Relaxed structures: Cs2SiF6

Biaxial strain was applied to Cs2SiF6 in the (111) plane. Positive strain is tensile. The atoms and the rest of the lattice relaxed, so that the only stress is the imposed one.

Cs2SiF6 (Fm-3m), relaxed in HSE06 (our DFT code):
{"group": "Fm-3m", "cell": {"a": 9.009}, "sites": [["Cs", "8c", 0.25, 0.25, 0.25], ["F", "24e", 0, 0, 0.1884], ["Si", "4a", 0, 0, 0]]}

Cs2SiF6 (Fm-3m), relaxed in BLYP (SIESTA):
{"group": "Fm-3m", "cell": {"a": 9.085}, "sites": [["Cs", "8c", 0.25, 0.25, 0.25], ["F", "24e", 0, 0, 0.1928], ["Si", "4a", 0, 0, 0]]}

Cs2SiF6 (Fm-3m), -2% biaxial strain in the (111) plane, relaxed in HSE06 (our DFT code):
{"group": "R-3m", "cell": {"a": 6.242, "c": 15.916}, "sites": [["Cs", "6c", 0, 0, 0.2472], ["F", "18h", 0.0772, 0.5386, 0.7283], ["Si", "3a", 0, 0, 0]]}

Cs2SiF6 (Fm-3m), -2% biaxial strain in the (111) plane, relaxed in PBEsol (our DFT code):
{"group": "R-3m", "cell": {"a": 6.134, "c": 15.643}, "sites": [["Cs", "6c", 0, 0, 0.2469], ["F", "18h", 0.071, 0.5355, 0.7297], ["Si", "3a", 0, 0, 0]]}

Cs2SiF6 (Fm-3m), -2% biaxial strain in the (111) plane, relaxed in r2SCAN (our DFT code):
{"group": "R-3m", "cell": {"a": 6.149, "c": 15.729}, "sites": [["Cs", "6c", 0, 0, 0.2464], ["F", "18h", 0.0729, 0.5365, 0.7291], ["Si", "3a", 0, 0, 0]]}

Cs2SiF6 (Fm-3m), -2% biaxial strain in the (111) plane, relaxed in BLYP (SIESTA):
{"group": "R-3m", "cell": {"a": 6.293, "c": 16.081}, "sites": [["Cs", "6c", 0, 0, 0.2474], ["F", "18h", 0.0712, 0.5356, 0.7296], ["Si", "3a", 0, 0, 0]]}

Cs2SiF6 (Fm-3m), -1% biaxial strain in the (111) plane, relaxed in HSE06 (our DFT code):
{"group": "R-3m", "cell": {"a": 6.306, "c": 15.756}, "sites": [["Cs", "6c", 0, 0, 0.2486], ["F", "18h", 0.0796, 0.5398, 0.7289], ["Si", "3a", 0, 0, 0]]}

Cs2SiF6 (Fm-3m), -1% biaxial strain in the (111) plane, relaxed in PBEsol (our DFT code):
{"group": "R-3m", "cell": {"a": 6.196, "c": 15.485}, "sites": [["Cs", "6c", 0, 0, 0.2485], ["F", "18h", 0.0736, 0.5368, 0.7304], ["Si", "3a", 0, 0, 0]]}

Cs2SiF6 (Fm-3m), -1% biaxial strain in the (111) plane, relaxed in r2SCAN (our DFT code):
{"group": "R-3m", "cell": {"a": 6.212, "c": 15.567}, "sites": [["Cs", "6c", 0, 0, 0.2481], ["F", "18h", 0.0755, 0.5377, 0.7297], ["Si", "3a", 0, 0, 0]]}

Cs2SiF6 (Fm-3m), -1% biaxial strain in the (111) plane, relaxed in BLYP (SIESTA):
{"group": "R-3m", "cell": {"a": 6.358, "c": 15.917}, "sites": [["Cs", "6c", 0, 0, 0.2487], ["F", "18h", 0.0737, 0.5368, 0.7302], ["Si", "3a", 0, 0, 0]]}

Cs2SiF6 (Fm-3m), +1% biaxial strain in the (111) plane, relaxed in HSE06 (our DFT code):
{"group": "R-3m", "cell": {"a": 6.433, "c": 15.449}, "sites": [["Cs", "6c", 0, 0, 0.2514], ["F", "18h", 0.0845, 0.5423, 0.7301], ["Si", "3a", 0, 0, 0]]}

Cs2SiF6 (Fm-3m), +1% biaxial strain in the (111) plane, relaxed in PBEsol (our DFT code):
{"group": "R-3m", "cell": {"a": 6.321, "c": 15.184}, "sites": [["Cs", "6c", 0, 0, 0.2515], ["F", "18h", 0.0785, 0.5392, 0.7316], ["Si", "3a", 0, 0, 0]]}

Cs2SiF6 (Fm-3m), +1% biaxial strain in the (111) plane, relaxed in r2SCAN (our DFT code):
{"group": "R-3m", "cell": {"a": 6.338, "c": 15.256}, "sites": [["Cs", "6c", 0, 0, 0.2515], ["F", "18h", 0.0804, 0.5402, 0.731], ["Si", "3a", 0, 0, 0]]}

Cs2SiF6 (Fm-3m), +1% biaxial strain in the (111) plane, relaxed in BLYP (SIESTA):
{"group": "R-3m", "cell": {"a": 6.486, "c": 15.588}, "sites": [["Cs", "6c", 0, 0, 0.2513], ["F", "18h", 0.0785, 0.5392, 0.7315], ["Si", "3a", 0, 0, 0]]}

Cs2SiF6 (Fm-3m), +2% biaxial strain in the (111) plane, relaxed in HSE06 (our DFT code):
{"group": "R-3m", "cell": {"a": 6.497, "c": 15.301}, "sites": [["Cs", "6c", 0, 0, 0.2529], ["F", "18h", 0.0868, 0.5434, 0.7307], ["Si", "3a", 0, 0, 0]]}

Cs2SiF6 (Fm-3m), +2% biaxial strain in the (111) plane, relaxed in PBEsol (our DFT code):
{"group": "R-3m", "cell": {"a": 6.384, "c": 15.034}, "sites": [["Cs", "6c", 0, 0, 0.253], ["F", "18h", 0.0809, 0.5404, 0.7322], ["Si", "3a", 0, 0, 0]]}

Cs2SiF6 (Fm-3m), +2% biaxial strain in the (111) plane, relaxed in r2SCAN (our DFT code):
{"group": "R-3m", "cell": {"a": 6.4, "c": 15.103}, "sites": [["Cs", "6c", 0, 0, 0.2532], ["F", "18h", 0.0828, 0.5414, 0.7316], ["Si", "3a", 0, 0, 0]]}

Cs2SiF6 (Fm-3m), +2% biaxial strain in the (111) plane, relaxed in BLYP (SIESTA):
{"group": "R-3m", "cell": {"a": 6.55, "c": 15.435}, "sites": [["Cs", "6c", 0, 0, 0.2528], ["F", "18h", 0.0808, 0.5404, 0.7322], ["Si", "3a", 0, 0, 0]]}

Cs2SiF6 (Fm-3m), +2% biaxial strain in the (111) plane, other dimensions held, relaxed in HSE06 (our DFT code):
{"group": "R-3m", "cell": {"a": 6.497, "c": 15.602}, "sites": [["Cs", "6c", 0, 0, 0.2512], ["F", "18h", 0.0868, 0.5434, 0.7295], ["Si", "3a", 0, 0, 0]]}

Cs2SiF6 (Fm-3m), +2% biaxial strain in the (111) plane, other dimensions held, relaxed in PBEsol (our DFT code):
{"group": "R-3m", "cell": {"a": 6.384, "c": 15.331}, "sites": [["Cs", "6c", 0, 0, 0.2513], ["F", "18h", 0.0808, 0.5404, 0.731], ["Si", "3a", 0, 0, 0]]}

Cs2SiF6 (Fm-3m), +2% biaxial strain in the (111) plane, other dimensions held, relaxed in r2SCAN (our DFT code):
{"group": "R-3m", "cell": {"a": 6.4, "c": 15.37}, "sites": [["Cs", "6c", 0, 0, 0.2515], ["F", "18h", 0.0827, 0.5414, 0.7305], ["Si", "3a", 0, 0, 0]]}

Cs2SiF6 (Fm-3m), +2% biaxial strain in the (111) plane, other dimensions held, relaxed in BLYP (SIESTA):
{"group": "R-3m", "cell": {"a": 6.55, "c": 15.73}, "sites": [["Cs", "6c", 0, 0, 0.2511], ["F", "18h", 0.0808, 0.5404, 0.731], ["Si", "3a", 0, 0, 0]]}
